Relaxed structures: InAl3P3Sb

Films of InAl3P3Sb with (11-20) faces were cut to different thicknesses. Each has the bulk's composition, and bare surfaces. Indices refer to the conventional cell of the ordered crystal (R3m). The in-plane lattice was held at the bulk's, and all atoms relaxed.

The (11-20) surface of InAl3P3Sb (R3m), 4.1 Å film, relaxed in HSE06:
16
Lattice="13.5177 -0.0015 0 -1.2213 6.9331 0 0 0 15.0275" pbc="T T F"
Sb 0.662 1.521 6.002
P 7.022 4.952 6.243
P 10.484 3.289 6.488
P 3.138 6.665 6.468
Al 3.014 1.482 7.23
Al 9.126 5.034 7.23
In 5.527 6.69 7.246
Al 12.675 3.292 7.269
Al 9.737 1.568 7.797
In 6.138 3.223 7.782
Al 2.403 4.949 7.798
Al 12.065 6.759 7.758
P 9.874 6.756 8.539
P 3.749 3.198 8.56
P 7.632 1.485 8.785
Sb 0.052 4.988 9.025

The (11-20) surface of InAl3P3Sb (R3m), 4.1 Å film, relaxed in PBEsol:
16
Lattice="13.4957 0.0004 0 -1.2183 6.9162 0 0 0 15.0275" pbc="T T F"
Sb 0.668 1.532 5.99
P 7.011 4.947 6.234
P 3.138 6.647 6.447
P 10.473 3.293 6.467
Al 3.004 1.463 7.253
Al 12.654 3.28 7.294
Al 9.109 5.022 7.251
In 5.514 6.669 7.264
Al 12.045 6.738 7.734
Al 9.718 1.564 7.776
In 6.123 3.211 7.764
Al 2.395 4.921 7.774
P 3.747 3.189 8.58
P 9.864 6.751 8.561
P 7.62 1.489 8.793
Sb 0.059 4.99 9.037

The (11-20) surface of InAl3P3Sb (R3m), 4.1 Å film, relaxed in r2SCAN:
16
Lattice="13.5471 0.003 0 -1.2216 6.935 0 0 0 15.0275" pbc="T T F"
Sb 0.665 1.518 6.005
P 7.041 4.957 6.24
P 10.507 3.291 6.496
P 3.148 6.674 6.474
Al 3.022 1.49 7.227
Al 9.146 5.036 7.228
Al 12.702 3.296 7.264
In 5.541 6.692 7.251
Al 9.757 1.568 7.8
In 6.152 3.225 7.777
Al 2.411 4.958 7.8
Al 12.092 6.764 7.763
P 9.896 6.758 8.532
P 3.759 3.206 8.553
P 7.651 1.49 8.787
Sb 0.054 4.985 9.022

The (11-20) surface of InAl3P3Sb (R3m), 6.1 Å film, relaxed in HSE06:
24
Lattice="13.5177 -0.0015 0 -1.2213 6.9331 0 0 0 17.0549" pbc="T T F"
Sb 0.574 1.223 6.063
P 6.941 4.751 6.243
P 10.341 3.054 6.45
P 3.07 6.547 6.433
Al 12.62 3.252 6.798
In 5.55 6.756 6.787
Al 3.066 1.539 6.948
Al 9.14 4.996 6.954
Al 13.401 0.273 8.527
P 7.605 1.464 8.527
Al 9.93 1.928 8.527
P 3.742 3.212 8.527
In 6.314 3.65 8.527
Sb 0.063 4.97 8.527
Al 2.686 5.444 8.527
P 9.824 6.669 8.527
Al 3.066 1.539 10.107
Al 9.14 4.996 10.101
Al 12.62 3.252 10.257
In 5.55 6.756 10.268
P 10.341 3.054 10.605
P 3.07 6.547 10.622
P 6.941 4.751 10.812
Sb 0.574 1.223 10.992

The (11-20) surface of InAl3P3Sb (R3m), 6.1 Å film, relaxed in PBEsol:
24
Lattice="13.4957 0.0004 0 -1.2183 6.9162 0 0 0 17.0549" pbc="T T F"
Sb 0.575 1.211 6.058
P 6.923 4.726 6.234
P 10.318 3.036 6.435
P 3.064 6.523 6.416
Al 12.598 3.24 6.821
In 5.539 6.732 6.804
Al 3.06 1.53 6.968
Al 9.12 4.977 6.972
Al 13.378 0.309 8.527
P 7.598 1.468 8.527
Al 9.923 1.941 8.527
P 3.742 3.222 8.527
In 6.31 3.655 8.527
Sb 0.072 4.981 8.527
Al 2.699 5.455 8.527
P 9.81 6.667 8.527
Al 3.06 1.53 10.087
Al 9.12 4.977 10.083
Al 12.598 3.24 10.234
In 5.539 6.732 10.251
P 10.318 3.036 10.62
P 3.064 6.523 10.639
P 6.923 4.726 10.821
Sb 0.575 1.211 10.997

The (11-20) surface of InAl3P3Sb (R3m), 6.1 Å film, relaxed in r2SCAN:
24
Lattice="13.5471 0.003 0 -1.2216 6.935 0 0 0 17.0549" pbc="T T F"
Sb 0.578 1.22 6.06
P 6.96 4.757 6.24
P 3.078 6.55 6.432
P 10.366 3.061 6.451
Al 12.648 3.256 6.787
In 5.561 6.762 6.786
Al 3.074 1.541 6.942
Al 9.161 5.001 6.949
Al 13.43 0.271 8.527
P 7.624 1.472 8.527
Al 9.951 1.932 8.527
P 3.749 3.213 8.527
In 6.326 3.658 8.527
Sb 0.065 4.963 8.527
Al 2.693 5.446 8.527
P 9.847 6.674 8.527
Al 3.074 1.541 10.113
Al 9.161 5.001 10.106
Al 12.648 3.256 10.267
In 5.561 6.762 10.269
P 10.366 3.061 10.604
P 3.078 6.55 10.623
P 6.96 4.757 10.815
Sb 0.578 1.22 10.995

The (11-20) surface of InAl3P3Sb (R3m), 8.1 Å film, relaxed in HSE06:
32
Lattice="13.5177 -0.0015 0 -1.2213 6.9331 0 0 0 19.0824" pbc="T T F"
Sb 0.589 1.241 5.915
P 6.947 4.769 6.178
P 10.339 3.049 6.511
P 3.072 6.537 6.507
Al 12.626 3.168 6.889
In 5.549 6.702 6.942
Al 2.992 1.473 7.065
Al 9.093 4.958 7.056
Al 13.358 0.159 8.252
In 6.259 3.557 8.324
Al 9.913 1.862 8.503
Al 2.648 5.348 8.494
P 7.583 1.421 8.635
P 3.724 3.153 8.557
Sb 0.019 4.898 8.609
P 9.809 6.626 8.554
P 6.973 4.887 10.447
Sb 0.63 1.431 10.474
P 10.42 3.159 10.528
P 3.114 6.619 10.525
Al 3.258 1.881 10.588
Al 9.302 5.328 10.579
In 6.87 0.091 10.759
Al 12.747 3.625 10.831
Al 9.703 1.491 12.026
Al 2.382 4.939 12.018
In 6.159 3.235 12.141
Al 12.015 6.635 12.193
P 3.682 3.07 12.576
P 9.728 6.515 12.572
P 7.557 1.303 12.904
Sb -0.021 4.708 13.168

The (11-20) surface of InAl3P3Sb (R3m), 8.1 Å film, relaxed in PBEsol:
32
Lattice="13.4957 0.0004 0 -1.2183 6.9162 0 0 0 19.0824" pbc="T T F"
Sb 0.59 1.237 5.894
P 6.93 4.749 6.17
P 10.32 3.035 6.503
P 3.065 6.515 6.499
Al 12.61 3.149 6.926
In 5.538 6.673 6.976
Al 2.973 1.455 7.097
Al 9.069 4.937 7.082
Al 13.336 0.177 8.232
In 6.249 3.552 8.321
Al 9.903 1.868 8.508
Al 2.655 5.346 8.501
P 7.575 1.424 8.65
P 3.722 3.155 8.559
Sb 0.026 4.9 8.63
P 9.797 6.621 8.559
P 6.965 4.882 10.432
Sb 0.635 1.442 10.453
P 10.406 3.163 10.524
P 3.113 6.613 10.523
Al 3.264 1.888 10.581
Al 9.294 5.326 10.574
In 6.858 0.094 10.762
Al 12.727 3.635 10.851
Al 9.678 1.479 12
Al 2.363 4.913 11.985
In 6.147 3.215 12.107
Al 12 6.607 12.157
P 3.674 3.057 12.583
P 9.711 6.493 12.579
P 7.539 1.291 12.912
Sb -0.019 4.695 13.188

The (11-20) surface of InAl3P3Sb (R3m), 8.1 Å film, relaxed in r2SCAN:
32
Lattice="13.5471 0.003 0 -1.2216 6.935 0 0 0 19.0824" pbc="T T F"
Sb 0.592 1.235 5.915
P 6.965 4.773 6.174
P 10.362 3.054 6.514
P 3.082 6.541 6.508
Al 12.653 3.173 6.87
In 5.563 6.707 6.94
Al 3.005 1.479 7.049
Al 9.114 4.965 7.045
Al 13.386 0.162 8.259
In 6.271 3.565 8.323
Al 9.933 1.864 8.505
Al 2.654 5.349 8.495
P 9.833 6.63 8.548
P 7.602 1.428 8.635
P 3.731 3.153 8.551
Sb 0.022 4.893 8.594
P 6.991 4.896 10.448
Sb 0.632 1.426 10.489
P 10.443 3.162 10.534
P 3.12 6.621 10.531
Al 3.265 1.882 10.588
Al 9.322 5.331 10.577
In 6.882 0.097 10.76
Al 12.775 3.63 10.823
Al 9.725 1.497 12.037
Al 2.394 4.946 12.033
In 6.174 3.24 12.142
Al 12.042 6.641 12.213
P 3.693 3.074 12.574
P 9.751 6.521 12.568
P 7.576 1.306 12.908
Sb -0.019 4.702 13.167

The (11-20) surface of InAl3P3Sb (R3m), 10.1 Å film, relaxed in HSE06:
40
Lattice="13.5177 -0.0015 0 -1.2213 6.9331 0 0 0 21.1099" pbc="T T F"
Sb 0.585 1.181 5.946
P 6.933 4.722 6.218
P 10.311 3.017 6.516
P 3.049 6.513 6.523
Al 12.605 3.137 6.794
In 5.526 6.675 6.873
Al 2.99 1.46 7.079
Al 9.084 4.933 7.069
Al 13.357 0.135 8.312
In 6.263 3.568 8.417
Sb 0.029 4.879 8.443
P 7.582 1.419 8.52
Al 9.902 1.848 8.532
Al 2.639 5.338 8.533
P 3.722 3.149 8.582
P 9.8 6.611 8.577
In 6.862 0.09 10.555
Sb 0.608 1.355 10.555
Al 3.251 1.843 10.555
P 10.376 3.102 10.555
Al 12.705 3.556 10.555
P 6.95 4.842 10.555
Al 9.296 5.295 10.555
P 3.108 6.578 10.555
P 3.722 3.149 12.528
P 9.8 6.611 12.533
P 7.582 1.419 12.59
Al 9.902 1.848 12.577
Al 2.639 5.338 12.577
In 6.263 3.568 12.693
Sb 0.029 4.879 12.667
Al 13.357 0.135 12.798
Al 2.99 1.46 14.03
Al 9.084 4.933 14.041
In 5.526 6.675 14.237
Al 12.605 3.137 14.316
P 10.311 3.017 14.594
P 3.049 6.513 14.587
P 6.933 4.722 14.892
Sb 0.585 1.181 15.164

The (11-20) surface of InAl3P3Sb (R3m), 10.1 Å film, relaxed in PBEsol:
40
Lattice="13.4957 0.0004 0 -1.2183 6.9162 0 0 0 21.1099" pbc="T T F"
Sb 0.586 1.165 5.938
P 6.915 4.698 6.217
P 10.285 3.002 6.508
P 3.037 6.49 6.517
Al 12.582 3.114 6.82
In 5.511 6.644 6.905
Al 2.972 1.443 7.115
Al 9.061 4.914 7.098
Al 13.338 0.151 8.31
In 6.256 3.565 8.424
Sb 0.037 4.875 8.444
P 7.573 1.421 8.526
Al 9.891 1.854 8.537
Al 2.645 5.335 8.54
P 3.722 3.153 8.586
P 9.787 6.608 8.583
In 6.852 0.093 10.555
Sb 0.619 1.356 10.555
Al 3.259 1.849 10.555
P 10.356 3.103 10.555
Al 12.684 3.556 10.555
P 6.943 4.835 10.555
Al 9.286 5.293 10.555
P 3.109 6.571 10.555
P 3.722 3.153 12.524
P 9.787 6.608 12.527
P 7.573 1.421 12.584
Al 9.891 1.854 12.573
Al 2.645 5.335 12.57
In 6.256 3.565 12.686
Sb 0.037 4.875 12.665
Al 13.338 0.151 12.8
Al 2.972 1.443 13.995
Al 9.061 4.914 14.012
In 5.511 6.644 14.205
Al 12.582 3.114 14.29
P 10.285 3.002 14.602
P 3.037 6.49 14.593
P 6.915 4.698 14.892
Sb 0.586 1.165 15.172

The (11-20) surface of InAl3P3Sb (R3m), 10.1 Å film, relaxed in r2SCAN:
40
Lattice="13.5471 0.003 0 -1.2216 6.935 0 0 0 21.1099" pbc="T T F"
Sb 0.588 1.18 5.941
P 6.951 4.725 6.214
P 10.336 3.023 6.518
P 3.059 6.518 6.522
Al 12.632 3.142 6.782
In 5.54 6.679 6.873
Al 3.001 1.465 7.065
Al 9.105 4.938 7.059
Al 13.385 0.136 8.311
In 6.276 3.574 8.416
Sb 0.032 4.876 8.437
P 7.602 1.425 8.52
Al 9.923 1.851 8.532
Al 2.645 5.34 8.53
P 3.728 3.15 8.578
P 9.823 6.615 8.572
In 6.872 0.094 10.555
Sb 0.61 1.354 10.555
Al 3.257 1.844 10.555
P 10.401 3.107 10.555
Al 12.733 3.56 10.555
P 6.969 4.85 10.555
Al 9.317 5.3 10.555
P 3.114 6.58 10.555
P 3.728 3.15 12.532
P 9.823 6.615 12.538
P 7.602 1.425 12.59
Al 9.923 1.851 12.578
Al 2.645 5.34 12.58
In 6.276 3.574 12.694
Sb 0.032 4.876 12.673
Al 13.385 0.136 12.799
Al 3.001 1.465 14.045
Al 9.105 4.938 14.05
In 5.54 6.679 14.237
Al 12.632 3.142 14.328
P 10.336 3.023 14.592
P 3.059 6.518 14.588
P 6.951 4.725 14.896
Sb 0.588 1.18 15.168
